Relaxed structures: CoPt2RuSi4

Hydrostatic pressure was applied to CoPt2RuSi4. The atoms and the lattice relaxed at each pressure.

CoPt2RuSi4 (Pm), at 1.5 GPa, spin-polarized, relaxed in r2SCAN (VASP):
{"group": "Pm", "cell": {"a": 5.42, "b": 3.305, "c": 6.118, "beta": 90.61}, "sites": [["Co", "1b", 0.0002, 0.5, 0.2066], ["Pt", "1a", 0.5001, 0, 0.7003], ["Pt", "1b", 0.4991, 0.5, 0.2927], ["Ru", "1a", 0.0022, 0, 0.8071], ["Si", "1a", 0.159, 0, 0.4248], ["Si", "1a", 0.7034, 0, 0.0754], ["Si", "1b", 0.3015, 0.5, 0.9331], ["Si", "1b", 0.8344, 0.5, 0.56]]}

CoPt2RuSi4 (Pm), at 1.5 GPa, spin-polarized, relaxed in PBEsol (VASP):
{"group": "Pm", "cell": {"a": 5.412, "b": 3.277, "c": 6.106, "beta": 90.54}, "sites": [["Co", "1b", 0.9978, 0.5, 0.2043], ["Pt", "1a", 0.5017, 0, 0.6994], ["Pt", "1b", 0.4964, 0.5, 0.2958], ["Ru", "1a", 0.0036, 0, 0.8063], ["Si", "1a", 0.1603, 0, 0.4239], ["Si", "1a", 0.7049, 0, 0.0758], ["Si", "1b", 0.3028, 0.5, 0.9348], ["Si", "1b", 0.8324, 0.5, 0.5597]]}

CoPt2RuSi4 (Pm), at 3 GPa, spin-polarized, relaxed in r2SCAN (VASP):
{"group": "Pm", "cell": {"a": 5.411, "b": 3.294, "c": 6.107, "beta": 90.61}, "sites": [["Co", "1b", 0.9998, 0.5, 0.2063], ["Pt", "1a", 0.5005, 0, 0.7001], ["Pt", "1b", 0.4987, 0.5, 0.2932], ["Ru", "1a", 0.0025, 0, 0.8072], ["Si", "1a", 0.1588, 0, 0.4247], ["Si", "1a", 0.7034, 0, 0.0753], ["Si", "1b", 0.3019, 0.5, 0.9335], ["Si", "1b", 0.8345, 0.5, 0.5598]]}

CoPt2RuSi4 (Pm), at 3 GPa, spin-polarized, relaxed in PBEsol (VASP):
{"group": "Pm", "cell": {"a": 5.405, "b": 3.263, "c": 6.096, "beta": 90.54}, "sites": [["Co", "1b", 0.9975, 0.5, 0.204], ["Pt", "1a", 0.502, 0, 0.6992], ["Pt", "1b", 0.496, 0.5, 0.2963], ["Ru", "1a", 0.0039, 0, 0.8064], ["Si", "1a", 0.1602, 0, 0.4239], ["Si", "1a", 0.7048, 0, 0.0755], ["Si", "1b", 0.3032, 0.5, 0.9354], ["Si", "1b", 0.8325, 0.5, 0.5594]]}

CoPt2RuSi4 (Pm), at 4.5 GPa, spin-polarized, relaxed in r2SCAN (VASP):
{"group": "Pm", "cell": {"a": 5.403, "b": 3.283, "c": 6.096, "beta": 90.61}, "sites": [["Co", "1b", 0.9993, 0.5, 0.2059], ["Pt", "1a", 0.5008, 0, 0.6999], ["Pt", "1b", 0.4982, 0.5, 0.2936], ["Ru", "1a", 0.0028, 0, 0.8072], ["Si", "1a", 0.1587, 0, 0.4247], ["Si", "1a", 0.7033, 0, 0.0752], ["Si", "1b", 0.3022, 0.5, 0.9339], ["Si", "1b", 0.8346, 0.5, 0.5596]]}

CoPt2RuSi4 (Pm), at 4.5 GPa, spin-polarized, relaxed in PBEsol (VASP):
{"group": "Pm", "cell": {"a": 5.4, "b": 3.249, "c": 6.087, "beta": 90.55}, "sites": [["Co", "1b", 0.9971, 0.5, 0.2036], ["Pt", "1a", 0.5023, 0, 0.699], ["Pt", "1b", 0.4956, 0.5, 0.2968], ["Ru", "1a", 0.0041, 0, 0.8065], ["Si", "1a", 0.16, 0, 0.424], ["Si", "1a", 0.7046, 0, 0.0752], ["Si", "1b", 0.3035, 0.5, 0.9359], ["Si", "1b", 0.8327, 0.5, 0.5589]]}

CoPt2RuSi4 (Pm), at 6 GPa, spin-polarized, relaxed in r2SCAN (VASP):
{"group": "Pm", "cell": {"a": 5.394, "b": 3.272, "c": 6.085, "beta": 90.6}, "sites": [["Co", "1b", 0.9989, 0.5, 0.2056], ["Pt", "1a", 0.5011, 0, 0.6997], ["Pt", "1b", 0.4978, 0.5, 0.2941], ["Ru", "1a", 0.0031, 0, 0.8073], ["Si", "1a", 0.1586, 0, 0.4246], ["Si", "1a", 0.7033, 0, 0.075], ["Si", "1b", 0.3026, 0.5, 0.9343], ["Si", "1b", 0.8347, 0.5, 0.5594]]}

CoPt2RuSi4 (Pm), at 6 GPa, spin-polarized, relaxed in PBEsol (VASP):
{"group": "Pm", "cell": {"a": 5.395, "b": 3.235, "c": 6.078, "beta": 90.55}, "sites": [["Co", "1b", 0.9968, 0.5, 0.2032], ["Pt", "1a", 0.5025, 0, 0.6989], ["Pt", "1b", 0.4953, 0.5, 0.2973], ["Ru", "1a", 0.0043, 0, 0.8066], ["Si", "1a", 0.1599, 0, 0.4241], ["Si", "1a", 0.7045, 0, 0.0749], ["Si", "1b", 0.3039, 0.5, 0.9365], ["Si", "1b", 0.8328, 0.5, 0.5585]]}
